Relaxed structures: Pb2CdSnS4

In Pb2CdSnS4, every Cd atom was replaced by Mg, Zn or Hg. Each began in the structure of Pb2CdSnS4, and the atoms and the lattice relaxed within its symmetry.

Pb2CdSnS4 (Pmm2), relaxed in PBEsol (VASP):
{"group": "Pmm2", "cell": {"a": 4.031, "b": 5.787, "c": 8.123}, "sites": [["Cd", "1d", 0.5, 0.5, 0.3759], ["Pb", "1a", 0, 0, 0.1287], ["Pb", "1d", 0.5, 0.5, 0.8734], ["S", "1b", 0, 0.5, 0.1511], ["S", "1b", 0, 0.5, 0.6052], ["S", "1c", 0.5, 0, 0.3814], ["S", "1c", 0.5, 0, 0.8669], ["Sn", "1a", 0, 0, 0.6174]]}

Pb2CdSnS4 (Pmm2), relaxed in SCAN (VASP):
{"group": "Pmm2", "cell": {"a": 4.06, "b": 5.837, "c": 8.255}, "sites": [["Cd", "1d", 0.5, 0.5, 0.3698], ["Pb", "1a", 0, 0, 0.1223], ["Pb", "1d", 0.5, 0.5, 0.8672], ["S", "1b", 0, 0.5, 0.1528], ["S", "1b", 0, 0.5, 0.6049], ["S", "1c", 0.5, 0, 0.3911], ["S", "1c", 0.5, 0, 0.8811], ["Sn", "1a", 0, 0, 0.6108]]}

Pb2MgSnS4 (Pmm2), relaxed in PBEsol (VASP):
{"group": "Pmm2", "cell": {"a": 3.976, "b": 5.754, "c": 8.137}, "sites": [["Mg", "1d", 0.5, 0.5, 0.3763], ["Pb", "1a", 0, 0, 0.1289], ["Pb", "1d", 0.5, 0.5, 0.8736], ["S", "1b", 0, 0.5, 0.1605], ["S", "1b", 0, 0.5, 0.5975], ["S", "1c", 0.5, 0, 0.3811], ["S", "1c", 0.5, 0, 0.8663], ["Sn", "1a", 0, 0, 0.6159]]}

Pb2ZnSnS4 (Pmm2), unstable to distortion according to a learned potential, relaxed in PBEsol (VASP):
{"group": "Pmm2", "cell": {"a": 3.911, "b": 5.738, "c": 8.183}, "sites": [["Pb", "1a", 0, 0, 0.131], ["Pb", "1d", 0.5, 0.5, 0.8569], ["S", "1b", 0, 0.5, 0.1844], ["S", "1b", 0, 0.5, 0.6028], ["S", "1c", 0.5, 0, 0.3841], ["S", "1c", 0.5, 0, 0.868], ["Sn", "1a", 0, 0, 0.6137], ["Zn", "1d", 0.5, 0.5, 0.3591]]}

Pb2HgSnS4 (Pmm2), relaxed in PBEsol (VASP):
{"group": "Pmm2", "cell": {"a": 4.049, "b": 5.8, "c": 8.104}, "sites": [["Hg", "1d", 0.5, 0.5, 0.3754], ["Pb", "1a", 0, 0, 0.129], ["Pb", "1d", 0.5, 0.5, 0.8742], ["S", "1b", 0, 0.5, 0.1428], ["S", "1b", 0, 0.5, 0.6119], ["S", "1c", 0.5, 0, 0.3823], ["S", "1c", 0.5, 0, 0.8661], ["Sn", "1a", 0, 0, 0.6183]]}

Pb2HgSnS4 (Pmm2), relaxed in SCAN (VASP):
{"group": "Pmm2", "cell": {"a": 4.071, "b": 5.855, "c": 8.29}, "sites": [["Hg", "1d", 0.5, 0.5, 0.3579], ["Pb", "1a", 0, 0, 0.1234], ["Pb", "1d", 0.5, 0.5, 0.8587], ["S", "1b", 0, 0.5, 0.1495], ["S", "1b", 0, 0.5, 0.613], ["S", "1c", 0.5, 0, 0.3981], ["S", "1c", 0.5, 0, 0.8878], ["Sn", "1a", 0, 0, 0.6116]]}

Pb2MgSnS4 (Pmm2), held on the lattice of Pb2CdSnS4, relaxed in r2SCAN (VASP):
{"group": "Pmm2", "cell": {"a": 4.069, "b": 5.867, "c": 8.223}, "sites": [["Mg", "1d", 0.5, 0.5, 0.3734], ["Pb", "1a", 0, 0, 0.1284], ["Pb", "1d", 0.5, 0.5, 0.8695], ["S", "1b", 0, 0.5, 0.1632], ["S", "1b", 0, 0.5, 0.5971], ["S", "1c", 0.5, 0, 0.384], ["S", "1c", 0.5, 0, 0.8711], ["Sn", "1a", 0, 0, 0.6134]]}

Pb2MgSnS4 (Pmm2), held on the lattice of Pb2CdSnS4, relaxed in PBEsol (VASP):
{"group": "Pmm2", "cell": {"a": 4.026, "b": 5.799, "c": 8.111}, "sites": [["Mg", "1d", 0.5, 0.5, 0.376], ["Pb", "1a", 0, 0, 0.129], ["Pb", "1d", 0.5, 0.5, 0.8732], ["S", "1b", 0, 0.5, 0.1598], ["S", "1b", 0, 0.5, 0.5977], ["S", "1c", 0.5, 0, 0.3812], ["S", "1c", 0.5, 0, 0.867], ["Sn", "1a", 0, 0, 0.6161]]}
